Relaxed structures from a DFT study of interstitial Ni in Si2ON2 (Cmc21)

They can include metastable forms and reference structures, such as a clean host or a free molecule. Learned potentials proposed many of the starting structures, and made any amorphous part.

A periodic cell (N32NiO16Si32, charge +3, atomic moments summing to 1.2 μB), relaxed in r2SCAN:
81
Lattice="8.8846 -5.5009 0 -8.8846 -5.5009 0 0 -5.5009 -9.712" pbc="T T T"
O -0.005 -15.195 -9.5
O -4.502 -12.597 -9.451
O 4.493 -12.598 -9.451
Ni -0.004 -12.32 -9.487
O -0.004 -10.178 -9.473
N -2.533 -14.455 -8.967
N 2.523 -14.455 -8.968
N -1.967 -11.752 -9.01
N 1.958 -11.753 -9.01
N -7.008 -11.683 -8.969
N 6.997 -11.683 -8.97
N -2.45 -8.928 -8.954
N 2.442 -8.928 -8.955
O -0.004 -12.235 -7.355
Si -1.634 -11.859 -7.284
Si 1.625 -11.86 -7.284
Si -5.986 -9.107 -7.29
Si -2.846 -9.084 -7.282
Si 2.835 -9.084 -7.283
Si 5.977 -9.106 -7.29
Si -1.569 -6.33 -7.285
Si 1.556 -6.329 -7.284
O -4.414 -9.414 -7.056
O 4.404 -9.409 -7.053
O -0.006 -6.619 -6.997
N -2.515 -13.095 -6.53
N 2.507 -13.095 -6.53
N -6.912 -10.336 -6.526
N -1.923 -10.348 -6.548
N 1.914 -10.349 -6.548
N 6.9 -10.336 -6.525
N -2.472 -7.584 -6.532
N 2.458 -7.585 -6.531
Si -1.577 -10.202 -4.861
Si 1.568 -10.201 -4.861
Si -5.979 -7.442 -4.857
Si -2.84 -7.433 -4.858
Si 2.83 -7.432 -4.858
Si 5.969 -7.441 -4.858
Si -1.57 -4.674 -4.86
Si 1.558 -4.675 -4.861
O -0.004 -9.916 -4.612
O -4.412 -7.105 -4.613
O 4.402 -7.1 -4.619
O -0.006 -4.302 -4.644
N -1.978 -11.706 -4.112
N 1.968 -11.706 -4.111
N -6.371 -8.952 -4.112
N -2.486 -8.953 -4.114
N 2.479 -8.954 -4.115
N 6.358 -8.952 -4.112
N -1.879 -6.209 -4.097
N 1.868 -6.209 -4.097
Si -2.874 -9.111 -2.447
Si 2.864 -9.112 -2.448
Si -7.32 -6.349 -2.442
Si -1.593 -6.349 -2.419
Si 1.583 -6.35 -2.418
Si 7.31 -6.349 -2.443
Si -2.894 -3.588 -2.443
Si 2.883 -3.587 -2.444
O -0.005 -12.177 -2.216
O -4.44 -9.424 -2.181
O 4.43 -9.426 -2.179
O -0.005 -6.684 -1.948
N -1.942 -10.339 -1.684
N 1.931 -10.338 -1.685
N -6.406 -7.59 -1.68
N -2.525 -7.593 -1.687
N 2.516 -7.593 -1.687
N 6.396 -7.59 -1.681
N -1.961 -4.827 -1.691
N 1.953 -4.829 -1.691
Si -2.97 -7.481 -0.034
Si 2.961 -7.481 -0.034
Si -7.327 -4.665 -0.016
Si -1.641 -4.677 -0.031
Si 1.633 -4.677 -0.031
Si 7.317 -4.665 -0.015
Si -2.822 -1.913 -0.008
Si 2.813 -1.912 -0.008

A periodic cell (N32NiO16Si32, charge +2, atomic moments summing to 1.9 μB), relaxed in r2SCAN:
81
Lattice="8.8846 -5.5009 0 -8.8846 -5.5009 0 0 -5.5009 -9.712" pbc="T T T"
Si -2.844 -12.916 -9.71
Si 2.899 -12.915 -9.708
Si -7.294 -10.163 -9.704
Si 7.348 -10.164 -9.706
Si -1.548 -10.146 -9.686
Si 1.602 -10.146 -9.684
Si -2.857 -7.398 -9.706
Si 2.909 -7.398 -9.705
O -4.408 -12.565 -9.468
O 4.462 -12.563 -9.461
O 0.027 -9.734 -9.523
O 0.027 -15.335 -9.449
N -2.47 -14.424 -8.965
N 2.524 -14.422 -8.964
N -6.921 -11.677 -8.957
N -1.895 -11.666 -8.987
N 1.949 -11.666 -8.985
N 6.978 -11.679 -8.959
N -2.509 -8.93 -8.976
N 2.562 -8.929 -8.973
Si -1.543 -11.812 -7.295
Si 1.596 -11.812 -7.293
Si -6.004 -9.068 -7.289
Si -2.874 -9.074 -7.287
Si 2.929 -9.075 -7.285
Si 6.06 -9.07 -7.289
Si -1.536 -6.334 -7.285
Si 1.592 -6.335 -7.284
O 0.026 -12.135 -7.054
O -4.44 -9.412 -7.025
O 4.495 -9.416 -7.027
O 0.027 -6.68 -7.023
N -2.467 -13.054 -6.544
N 2.519 -13.054 -6.542
N -6.965 -10.299 -6.53
N -1.923 -10.303 -6.546
N 1.976 -10.304 -6.544
N 7.024 -10.298 -6.528
N -2.496 -7.557 -6.542
N 2.552 -7.558 -6.541
Si -1.542 -10.148 -4.874
Si 1.592 -10.146 -4.873
Si -5.998 -7.388 -4.876
Si -2.866 -7.423 -4.871
Si 2.92 -7.425 -4.87
Si 6.052 -7.391 -4.877
Si -1.563 -4.675 -4.859
Si 1.627 -4.678 -4.861
O 0.025 -9.809 -4.623
O -4.43 -7.087 -4.597
O 4.485 -7.097 -4.594
O 0.03 -4.323 -4.39
N -1.902 -11.665 -4.114
N 1.952 -11.665 -4.115
N -6.393 -8.903 -4.094
N -2.488 -8.926 -4.106
N 2.536 -8.924 -4.103
N 6.451 -8.903 -4.093
N -1.928 -6.178 -4.113
N 1.988 -6.178 -4.109
Si -1.542 -6.373 -2.458
Si 1.598 -6.375 -2.455
Si -2.841 -9.083 -2.434
Si 2.894 -9.086 -2.433
Si -7.28 -6.311 -2.445
Si 7.33 -6.312 -2.445
Ni 0.028 -3.735 -2.406
Si -2.885 -3.546 -2.444
Si 2.937 -3.545 -2.443
O -4.418 -9.459 -2.156
O 0.028 -6.706 -2.211
O -4.415 -3.966 -2.162
O 0.026 -1.305 -2.229
N -1.878 -10.306 -1.682
N 1.93 -10.307 -1.679
N -6.361 -7.561 -1.676
N 6.407 -7.561 -1.678
N -2.506 -7.548 -1.683
N 2.563 -7.55 -1.681
N -1.737 -4.732 -1.748
N 1.792 -4.733 -1.747

A periodic cell (N32NiO16Si32, charge +2, atomic moments summing to 1.9 μB), relaxed in r2SCAN:
81
Lattice="8.8846 -5.5009 0 -8.8846 -5.5009 0 0 -5.5009 -9.712" pbc="T T T"
O 4.449 -12.572 -9.466
O -4.499 -12.419 -9.497
O 0.022 -15.267 -9.448
O 0.038 -9.873 -9.418
Ni -4.218 -10.297 -9.148
N -2.517 -14.382 -8.96
N 1.943 -11.753 -8.979
N -6.998 -11.727 -8.968
N 6.961 -11.643 -8.96
N -6.197 -9.072 -9.027
N 2.547 -8.977 -8.975
N -2.57 -8.934 -8.996
N -2.13 -11.558 -8.937
Si 1.566 -11.865 -7.307
Si -1.595 -11.796 -7.271
Si -6.028 -9.125 -7.276
Si 2.875 -9.114 -7.284
Si 6.006 -9.041 -7.272
Si 1.544 -6.376 -7.278
Si -1.579 -6.276 -7.277
O -4.396 -9.54 -7.208
Si -2.798 -9.027 -7.243
O -0.027 -12.176 -7.147
O 4.449 -9.41 -7.034
O -0.028 -6.666 -7.014
N 2.503 -13.12 -6.557
N -2.534 -13.019 -6.529
N -6.933 -10.361 -6.539
N 1.946 -10.365 -6.547
N -1.888 -10.267 -6.522
N 6.955 -10.269 -6.534
N 2.485 -7.606 -6.537
N -2.538 -7.516 -6.535
Si 1.593 -10.203 -4.866
Si -6.022 -7.46 -4.863
Si 2.87 -7.449 -4.861
Si 1.563 -4.706 -4.854
Si -1.572 -4.632 -4.856
Si -1.535 -10.134 -4.832
Si -2.88 -7.385 -4.842
Si 5.998 -7.379 -4.847
O 0.036 -9.826 -4.591
O -4.459 -7.099 -4.622
O 4.427 -7.061 -4.604
O 0.004 -4.329 -4.611
N 1.917 -11.732 -4.128
N -1.943 -11.645 -4.104
N -6.361 -8.981 -4.121
N 2.566 -8.987 -4.117
N -2.481 -8.895 -4.103
N 6.369 -8.9 -4.102
N 1.907 -6.23 -4.116
N -1.957 -6.142 -4.104
Si -7.327 -6.373 -2.457
Si -2.868 -9.06 -2.434
Si 2.887 -9.124 -2.44
Si 1.561 -6.37 -2.441
Si -1.567 -6.311 -2.442
Si 7.318 -6.296 -2.435
Si 2.879 -3.622 -2.444
Si -2.862 -3.548 -2.434
O -0.01 -12.163 -2.17
O -4.43 -9.407 -2.173
O -0.013 -6.672 -2.16
O -4.419 -3.946 -2.062
N 1.961 -10.372 -1.691
N -1.918 -10.281 -1.673
N -6.409 -7.615 -1.693
N 2.497 -7.616 -1.69
N -2.528 -7.529 -1.679
N 6.376 -7.534 -1.683
N 1.957 -4.865 -1.685
N -1.913 -4.784 -1.68
Si -2.906 -7.405 -0.025
Si 2.899 -7.446 -0.038
Si -7.337 -4.722 -0.037
Si 1.613 -4.723 -0.014
Si -1.508 -4.633 -0.034
Si 7.328 -4.618 -0.005
Si 2.805 -1.96 -0.026
Si -2.867 -1.839 -0.026

A periodic cell (N32NiO16Si32, charge +1, atomic moments summing to 1 μB), relaxed in r2SCAN:
81
Lattice="8.8846 -5.5009 0 -8.8846 -5.5009 0 0 -5.5009 -9.712" pbc="T T T"
O -0.018 -15.323 -9.45
O -4.45 -12.573 -9.466
O 4.443 -12.596 -9.467
O -0.005 -9.856 -9.465
N -2.554 -14.457 -9.005
N 2.486 -14.422 -8.966
N -6.953 -11.668 -8.969
N -1.942 -11.695 -8.983
N 1.949 -11.673 -8.97
N 6.943 -11.688 -8.974
N -2.505 -8.939 -8.974
N 2.494 -8.92 -8.971
Si -1.576 -11.799 -7.327
Si 1.614 -11.814 -7.302
Si -6.012 -9.072 -7.3
Si -2.883 -9.081 -7.305
Si 2.847 -9.063 -7.299
Si 5.969 -9.103 -7.34
Si -1.56 -6.36 -7.312
Si 1.564 -6.323 -7.301
O 0.015 -12.234 -7.044
O -4.45 -9.435 -7.041
O 4.423 -9.41 -7.021
O 0 -6.679 -7.044
Ni -0.543 -14.179 -6.721
N -7.014 -10.277 -6.551
N 7.016 -10.289 -6.562
N -2.4 -13.124 -6.543
N 2.511 -13.061 -6.539
N -1.932 -10.319 -6.549
N 1.917 -10.304 -6.544
N -2.519 -7.563 -6.548
N 2.502 -7.549 -6.546
Si -1.567 -10.179 -4.863
Si 1.571 -10.164 -4.86
Si -6.012 -7.414 -4.858
Si -2.88 -7.436 -4.867
Si 2.885 -7.422 -4.874
Si 6.037 -7.44 -4.858
Si -1.576 -4.692 -4.83
Si 1.59 -4.677 -4.844
O 4.468 -7.093 -4.692
O -0.001 -9.837 -4.619
O -4.443 -7.088 -4.614
O 0.006 -4.377 -4.569
N -1.921 -11.702 -4.123
N 1.937 -11.679 -4.115
N 6.372 -8.954 -4.108
N -6.383 -8.926 -4.111
N -2.512 -8.95 -4.125
N 2.511 -8.928 -4.117
N -1.946 -6.204 -4.116
N 1.975 -6.181 -4.109
Si -2.876 -9.092 -2.448
Si 2.865 -9.078 -2.437
Si -7.317 -6.326 -2.438
Si -1.568 -6.343 -2.441
Si 1.579 -6.327 -2.438
Si 7.319 -6.343 -2.442
Si -2.884 -3.592 -2.429
Si 2.872 -3.573 -2.433
O 0.002 -12.178 -2.187
O -4.445 -9.415 -2.189
O 4.433 -9.418 -2.179
O 0.005 -6.661 -2.207
N -1.937 -10.329 -1.701
N 1.919 -10.309 -1.688
N -6.379 -7.559 -1.686
N -2.502 -7.58 -1.695
N 2.504 -7.565 -1.685
N 6.379 -7.577 -1.691
N -1.945 -4.83 -1.691
N 1.936 -4.812 -1.687
Si -2.892 -7.425 -0.034
Si 2.874 -7.417 -0.017
Si -7.326 -4.658 -0.015
Si -1.573 -4.671 -0.023
Si 1.57 -4.661 -0.017
Si 7.303 -4.68 -0.031
Si -2.875 -1.926 -0.019
Si 2.863 -1.906 -0.013

A periodic cell (N32NiO16Si32), relaxed in r2SCAN:
81
Lattice="8.8846 -5.5009 0 -8.8846 -5.5009 0 0 -5.5009 -9.712" pbc="T T T"
O 0.001 -15.383 -9.467
O -4.415 -12.588 -9.452
Ni 0 -12.068 -9.535
O 0.004 -9.411 -9.511
O 4.42 -12.589 -9.45
N -2.494 -14.454 -8.963
N 2.497 -14.454 -8.965
N -6.925 -11.709 -8.964
N -1.843 -11.718 -8.964
N 1.845 -11.718 -8.966
N 6.93 -11.708 -8.963
N -2.537 -8.976 -8.978
N 2.545 -8.975 -8.978
Si -6.01 -9.099 -7.291
Si -2.873 -9.103 -7.3
Si 2.877 -9.104 -7.299
Si 6.014 -9.099 -7.289
Si -1.572 -6.349 -7.292
Si 1.576 -6.348 -7.293
Si -1.531 -11.855 -7.241
Si 1.537 -11.856 -7.242
O 0.002 -6.667 -7.054
O -4.443 -9.431 -7.034
O 4.446 -9.431 -7.031
O 0.003 -12.199 -6.771
N -2.514 -13.084 -6.542
N 2.52 -13.084 -6.542
N -6.94 -10.337 -6.537
N -1.936 -10.332 -6.54
N 1.94 -10.334 -6.54
N 6.945 -10.337 -6.537
N -2.494 -7.593 -6.541
N 2.498 -7.593 -6.541
Si -1.568 -10.189 -4.862
Si 1.573 -10.188 -4.86
Si -6.005 -7.437 -4.863
Si -2.863 -7.441 -4.867
Si 2.869 -7.441 -4.868
Si 6.011 -7.438 -4.863
Si -1.569 -4.687 -4.864
Si 1.575 -4.687 -4.864
O 0.003 -9.861 -4.611
O -4.434 -7.113 -4.618
O 4.44 -7.113 -4.618
O 0.003 -4.363 -4.616
N -1.951 -11.696 -4.106
N 1.956 -11.697 -4.107
N -6.384 -8.946 -4.111
N -2.495 -8.949 -4.109
N 2.5 -8.948 -4.109
N 6.39 -8.946 -4.111
N -1.942 -6.197 -4.11
N 1.949 -6.198 -4.111
Si -2.872 -9.098 -2.438
Si 2.876 -9.1 -2.439
Si -7.307 -6.346 -2.434
Si -1.574 -6.343 -2.436
Si 1.58 -6.343 -2.437
Si 7.311 -6.347 -2.433
Si -2.866 -3.592 -2.437
Si 2.871 -3.592 -2.437
O 0.002 -12.173 -2.197
O -4.443 -9.432 -2.192
O 4.447 -9.433 -2.191
O 0.003 -6.729 -2.21
N -1.941 -10.334 -1.68
N 1.945 -10.334 -1.679
N -6.37 -7.581 -1.677
N -2.508 -7.582 -1.685
N 2.514 -7.582 -1.685
N 6.373 -7.581 -1.677
N -1.917 -4.824 -1.693
N 1.923 -4.825 -1.692
Si -2.853 -7.443 -0.009
Si 2.858 -7.443 -0.009
Si -7.308 -4.701 -0.005
Si 7.31 -4.701 -0.007
Si -1.474 -4.629 -0.03
Si 1.481 -4.627 -0.03
Si -2.89 -1.945 -0.001
Si 2.896 -1.946 -0.002

A periodic cell (N32NiO16Si32), relaxed in r2SCAN:
81
Lattice="8.8846 -5.5009 0 -8.8846 -5.5009 0 0 -5.5009 -9.712" pbc="T T T"
Si -7.295 -10.184 -9.697
Si 7.298 -10.183 -9.698
O 0.002 -15.265 -9.507
O -4.444 -12.578 -9.475
O 4.447 -12.579 -9.476
O 0.002 -9.847 -9.474
N -2.531 -14.441 -8.97
N 2.534 -14.443 -8.971
N -6.964 -11.715 -8.976
N -1.939 -11.691 -8.961
N 1.942 -11.692 -8.96
N 6.966 -11.714 -8.977
N -2.522 -8.948 -8.957
N 2.526 -8.949 -8.957
Ni 0.002 -4.417 -7.483
Si -1.576 -11.818 -7.285
Si 1.578 -11.819 -7.285
Si -6.046 -9.082 -7.284
Si -2.903 -9.07 -7.279
Si 2.906 -9.07 -7.279
Si 6.049 -9.081 -7.285
Si -1.477 -6.367 -7.311
Si 1.48 -6.369 -7.311
O 0.001 -12.134 -7.034
O -4.478 -9.43 -7.013
O 4.481 -9.429 -7.011
O 0 -7.02 -6.986
N -2.541 -7.536 -6.554
N 2.543 -7.537 -6.553
N -2.487 -13.07 -6.529
N 2.49 -13.07 -6.528
N -7.073 -10.295 -6.535
N -1.964 -10.312 -6.532
N 1.967 -10.313 -6.533
N 7.076 -10.294 -6.535
Si -1.574 -10.172 -4.862
Si 1.577 -10.173 -4.862
Si -6.015 -7.422 -4.856
Si -2.874 -7.42 -4.872
Si 2.877 -7.421 -4.871
Si 6.017 -7.422 -4.856
Si -1.549 -4.671 -4.819
Si 1.552 -4.671 -4.819
O 0.002 -9.857 -4.625
O -4.445 -7.098 -4.602
O 4.447 -7.097 -4.602
O 0.002 -4.346 -4.453
N -1.943 -11.683 -4.102
N 1.945 -11.683 -4.101
N -6.374 -8.939 -4.108
N -2.493 -8.928 -4.107
N 2.496 -8.929 -4.107
N 6.376 -8.939 -4.108
N -1.948 -6.187 -4.106
N 1.95 -6.188 -4.106
Si -2.862 -9.083 -2.433
Si 2.864 -9.083 -2.433
Si -7.31 -6.332 -2.427
Si -1.573 -6.334 -2.431
Si 1.575 -6.335 -2.431
Si 7.312 -6.332 -2.427
Si -2.876 -3.585 -2.432
Si 2.878 -3.586 -2.432
O 0.001 -12.159 -2.183
O -4.435 -9.411 -2.188
O 4.437 -9.411 -2.188
O 0.001 -6.657 -2.19
N -1.943 -10.324 -1.668
N 1.946 -10.325 -1.668
N -6.384 -7.58 -1.681
N -2.497 -7.573 -1.677
N 2.499 -7.574 -1.675
N 6.386 -7.579 -1.682
N -1.95 -4.825 -1.675
N 1.952 -4.826 -1.675
Si -2.876 -7.421 -0.007
Si 2.878 -7.422 -0.007
Si -1.575 -4.675 0
Si 1.579 -4.676 0
Si -2.873 -1.936 -0.009
Si 2.875 -1.936 -0.008

A periodic cell (N32NiO16Si32, charge -1, atomic moments summing to 0.8 μB), relaxed in r2SCAN:
81
Lattice="8.8846 -5.5009 0 -8.8846 -5.5009 0 0 -5.5009 -9.712" pbc="T T T"
O -0.011 -15.226 -9.568
O -4.461 -12.621 -9.474
O 4.435 -12.612 -9.487
O -0.016 -9.878 -9.485
N -2.533 -14.485 -8.97
N 2.511 -14.485 -8.972
N -7.001 -11.724 -9.015
N -1.955 -11.729 -8.968
N 1.925 -11.729 -8.969
N 6.974 -11.724 -9.008
N -2.531 -8.975 -8.971
N 2.496 -8.974 -8.972
Ni -0.014 -6.857 -8.861
Si -1.592 -11.875 -7.293
Si 1.563 -11.876 -7.294
Si -6.049 -9.165 -7.288
Si 6.02 -9.163 -7.288
Si -2.886 -9.099 -7.288
Si 2.855 -9.098 -7.29
O -0.014 -12.179 -7.052
Si -1.284 -6.453 -7.141
Si 1.25 -6.454 -7.139
O -4.461 -9.435 -7.033
O 4.43 -9.434 -7.041
N 6.979 -10.376 -6.551
N 1.874 -4.877 -6.552
N -2.499 -13.13 -6.55
N 2.469 -13.131 -6.55
N -1.971 -10.366 -6.543
N 1.944 -10.367 -6.545
N -2.474 -7.612 -6.534
N 2.444 -7.611 -6.535
O -0.018 -6.571 -5.981
Si -1.589 -10.215 -4.874
Si 1.566 -10.215 -4.875
Si -6.033 -7.482 -4.881
Si -2.877 -7.457 -4.876
Si 2.848 -7.455 -4.877
Si 6.004 -7.482 -4.881
Si -1.551 -4.728 -4.872
Si 1.522 -4.726 -4.872
O -0.012 -9.914 -4.632
O -4.46 -7.162 -4.647
O 4.432 -7.159 -4.647
O -0.015 -4.317 -4.502
N -1.966 -11.729 -4.122
N 1.941 -11.728 -4.123
N -6.404 -8.983 -4.122
N -2.498 -8.968 -4.112
N 2.475 -8.967 -4.114
N 6.375 -8.982 -4.121
N -2.018 -6.199 -4.08
N 1.986 -6.199 -4.081
Si -7.315 -6.371 -2.451
Si 7.293 -6.371 -2.45
Si -2.883 -3.622 -2.452
Si 2.857 -3.625 -2.454
Si -2.879 -9.117 -2.446
Si 2.85 -9.113 -2.447
Si -1.598 -6.363 -2.436
Si 1.564 -6.363 -2.437
O -0.011 -12.203 -2.207
O -4.452 -9.448 -2.206
O 4.425 -9.433 -2.204
O -0.017 -6.679 -2.211
N -1.953 -10.358 -1.704
N 1.928 -10.357 -1.707
N -6.394 -7.615 -1.695
N -2.509 -7.614 -1.675
N 2.475 -7.613 -1.673
N 6.375 -7.615 -1.693
N -1.969 -4.858 -1.673
N 1.936 -4.857 -1.675
Si -2.891 -7.468 -0.004
Si 2.863 -7.467 -0.004
Si -7.332 -4.691 -0.029
Si -1.598 -4.711 -0.006
Si 1.565 -4.71 -0.006
Si 7.309 -4.691 -0.026
Si -2.877 -1.95 -0.011
Si 2.85 -1.95 -0.011

A periodic cell (N32NiO16Si32, charge -2), relaxed in r2SCAN:
81
Lattice="8.8846 -5.5009 0 -8.8846 -5.5009 0 0 -5.5009 -9.712" pbc="T T T"
O -0.002 -9.716 -9.591
O 0 -15.332 -9.501
O -4.459 -12.614 -9.501
O 4.459 -12.606 -9.496
N -1.95 -11.682 -9.065
N 1.944 -11.681 -9.079
N -2.531 -14.444 -8.982
N 2.53 -14.441 -8.986
N -6.954 -11.698 -8.979
N 6.957 -11.699 -8.978
N -2.498 -8.96 -8.981
N 2.493 -8.96 -8.982
Ni 0 -12.437 -8.676
Si -2.832 -9.16 -7.301
Si 2.827 -9.161 -7.303
Si -6.004 -9.058 -7.299
Si 6 -9.063 -7.297
Si -1.581 -6.347 -7.3
Si 1.58 -6.345 -7.303
Si -1.237 -11.985 -7.092
Si 1.225 -11.985 -7.088
O -4.428 -9.41 -7.057
O 4.423 -9.416 -7.056
O 0 -6.636 -7.05
N -1.887 -10.368 -6.551
N 1.878 -10.368 -6.552
N -6.914 -10.337 -6.558
N 6.911 -10.34 -6.554
N -2.475 -7.614 -6.56
N 2.475 -7.612 -6.563
N -2.502 -13.09 -6.51
N 2.497 -13.085 -6.512
O -0.008 -11.995 -5.835
Si -1.519 -10.229 -4.881
Si 1.512 -10.226 -4.881
Si -2.847 -7.471 -4.888
Si 2.846 -7.471 -4.891
Si -5.996 -7.431 -4.866
Si 5.996 -7.435 -4.863
Si -1.578 -4.687 -4.887
Si 1.581 -4.684 -4.89
O 0.001 -4.373 -4.661
O -4.414 -7.138 -4.625
O 4.414 -7.149 -4.622
O -0.004 -9.768 -4.461
N -2.035 -11.676 -4.067
N 2.029 -11.675 -4.071
N -2.492 -8.974 -4.134
N 2.485 -8.972 -4.137
N -6.389 -8.946 -4.121
N 6.394 -8.949 -4.118
N -1.938 -6.207 -4.142
N 1.942 -6.204 -4.146
Si -2.876 -9.103 -2.467
Si 2.875 -9.104 -2.472
Si -1.573 -6.356 -2.464
Si 1.579 -6.352 -2.467
Si -2.856 -3.599 -2.452
Si 2.855 -3.593 -2.454
Si -7.301 -6.334 -2.439
Si 7.295 -6.337 -2.436
O 0.003 -6.71 -2.251
O -0.003 -12.139 -2.228
O -4.455 -9.421 -2.213
O 4.452 -9.433 -2.222
N -1.961 -10.333 -1.673
N 1.956 -10.33 -1.676
N -6.407 -7.593 -1.681
N -2.515 -7.592 -1.721
N 2.525 -7.589 -1.728
N 6.402 -7.598 -1.679
N -1.916 -4.831 -1.738
N 1.913 -4.825 -1.744
Si -2.871 -7.409 -0.03
Si 2.872 -7.405 -0.035
Si -7.299 -4.669 -0.009
Si -1.56 -4.694 -0.042
Si 1.556 -4.692 -0.048
Si 7.298 -4.67 -0.007
Si -2.859 -1.952 -0.007
Si 2.858 -1.953 -0.01

A periodic cell (N32NiO16Si32, charge -2), relaxed in r2SCAN:
81
Lattice="8.8846 -5.5009 0 -8.8846 -5.5009 0 0 -5.5009 -9.712" pbc="T T T"
Si 2.862 -12.961 -9.685
Si -7.33 -10.18 -9.69
Si -1.541 -10.169 -9.688
Si -2.866 -7.449 -9.682
Si 1.611 -10.225 -9.646
Si 7.283 -10.209 -9.646
O -0.011 -15.378 -9.431
O 4.439 -12.619 -9.427
O 0.027 -9.859 -9.432
Ni 4.441 -8.546 -9.262
N 1.851 -11.807 -8.951
N -6.87 -11.668 -8.966
N -1.993 -11.658 -8.958
N 2.505 -14.464 -8.935
N -2.489 -8.949 -8.933
N -1.876 -6.279 -8.944
N 2.604 -9.198 -8.841
N 6.328 -9.135 -8.845
Si -1.636 -11.879 -7.304
Si 1.519 -11.875 -7.265
Si -6.017 -9.103 -7.266
Si -2.854 -9.093 -7.265
Si -1.515 -6.361 -7.266
Si 1.649 -6.389 -7.312
Si 2.912 -9.172 -7.223
Si 5.986 -9.151 -7.225
O 0.065 -6.683 -7.054
O -0.058 -12.19 -7.028
O -4.435 -9.363 -7.012
O 4.452 -9.53 -6.716
N -2.52 -13.108 -6.498
N 2.452 -13.113 -6.496
N -6.885 -10.376 -6.506
N -1.98 -10.36 -6.504
N 1.902 -10.385 -6.48
N -2.443 -7.6 -6.493
N 2.519 -7.625 -6.503
N -1.891 -4.87 -6.484
Si -1.618 -10.194 -4.831
Si 1.528 -10.204 -4.837
Si 2.87 -7.469 -4.841
Si 6.019 -7.459 -4.836
Si -6.023 -7.436 -4.829
Si -2.856 -7.426 -4.828
Si -1.521 -4.693 -4.839
Si 1.629 -4.701 -4.834
O -0.043 -9.878 -4.58
O 4.444 -7.177 -4.555
O -4.441 -7.086 -4.638
O 0.055 -4.379 -4.59
N -1.988 -11.691 -4.068
N 1.913 -11.703 -4.088
N 2.433 -8.952 -4.081
N -6.365 -8.946 -4.062
N -2.507 -8.936 -4.063
N 6.467 -8.94 -4.078
N -1.913 -6.189 -4.087
N 1.991 -6.202 -4.073
Si 2.86 -9.091 -2.425
Si -2.859 -9.037 -2.358
Si -7.345 -6.328 -2.419
Si -1.534 -6.32 -2.418
Si 1.613 -6.323 -2.4
Si 7.277 -6.317 -2.396
Si -2.848 -3.583 -2.423
Si 2.87 -3.542 -2.356
O 4.449 -9.347 -2.318
O -0.033 -12.154 -2.181
O -4.436 -9.402 -2.172
O 0.038 -6.653 -2.187
N 1.907 -10.307 -1.668
N 2.516 -7.584 -1.652
N -6.377 -7.508 -1.694
N -2.491 -7.508 -1.691
N -1.89 -4.795 -1.666
N -1.953 -10.317 -1.633
N 6.37 -7.575 -1.649
N 1.964 -4.825 -1.635
O -4.423 -5.795 -0.549
Si -5.601 -6.963 -0.184
Si -3.252 -6.978 -0.17

A periodic cell (N32NiO16Si32, charge -2, atomic moments summing to 1.2 μB), relaxed in r2SCAN:
81
Lattice="8.8846 -5.5009 0 -8.8846 -5.5009 0 0 -5.5009 -9.712" pbc="T T T"
Si 2.863 -12.924 -9.706
Si -7.262 -10.216 -9.693
Si -1.611 -10.216 -9.694
Si 1.556 -10.158 -9.698
Si 7.338 -10.158 -9.699
Si -2.854 -7.422 -9.706
O 0.043 -15.396 -9.46
O 4.447 -12.601 -9.494
O -0.033 -9.891 -9.466
N 1.945 -11.686 -8.959
N 6.948 -11.684 -8.959
Ni 4.447 -9.08 -9.046
N -2.501 -8.934 -8.951
N -2.444 -14.416 -8.949
N 2.512 -14.435 -8.95
N -6.882 -11.713 -8.942
N -1.989 -11.713 -8.943
N 2.454 -8.917 -8.946
Si -1.589 -11.863 -7.291
Si 1.584 -11.797 -7.28
Si -6.015 -9.082 -7.277
Si -2.859 -9.082 -7.278
Si 1.599 -6.362 -7.291
Si -1.575 -6.296 -7.281
Si 3.124 -9.073 -7.214
Si 5.768 -9.073 -7.215
O 0.005 -12.125 -7.04
O -4.437 -9.383 -7.019
O 0.004 -6.623 -7.043
N -2.507 -13.068 -6.502
N 2.487 -13.072 -6.528
N -6.928 -10.33 -6.53
N -1.946 -10.33 -6.531
N 2.007 -10.312 -6.539
N 6.887 -10.311 -6.541
N -2.477 -7.571 -6.529
N 2.515 -7.567 -6.501
O 4.446 -9.358 -6.158
Si -1.551 -10.189 -4.866
Si 1.616 -10.171 -4.878
Si -6.019 -7.435 -4.856
Si -2.854 -7.435 -4.856
Si -1.605 -4.67 -4.88
Si 1.562 -4.687 -4.865
Si 2.89 -7.426 -4.843
Si 6.004 -7.426 -4.843
O -0.016 -4.382 -4.65
O 0.027 -9.885 -4.649
O -4.436 -7.167 -4.617
O 4.447 -7.055 -4.521
N -1.935 -11.683 -4.091
N 1.983 -11.675 -4.095
N -6.429 -8.933 -4.1
N -2.445 -8.934 -4.102
N 2.461 -8.912 -4.069
N 6.433 -8.913 -4.07
N -1.971 -6.174 -4.097
N 1.945 -6.182 -4.09
Si -2.858 -9.086 -2.429
Si 2.863 -9.071 -2.418
Si -7.261 -6.345 -2.415
Si -1.613 -6.344 -2.417
Si 1.553 -6.327 -2.424
Si 7.342 -6.327 -2.424
Si -2.853 -3.57 -2.419
Si 2.869 -3.585 -2.427
O -4.437 -9.493 -2.299
O 0.035 -12.152 -2.2
O 4.447 -9.333 -2.202
O -0.024 -6.65 -2.199
N -1.921 -10.323 -1.668
N 1.974 -10.331 -1.661
N -6.34 -7.583 -1.679
N -2.533 -7.583 -1.681
N 2.47 -7.569 -1.657
N 6.424 -7.569 -1.658
N -1.965 -4.829 -1.662
N 1.932 -4.822 -1.667
O -4.434 -6.263 -0.223
Si -5.739 -7.332 -0.014
Si -3.131 -7.332 -0.016
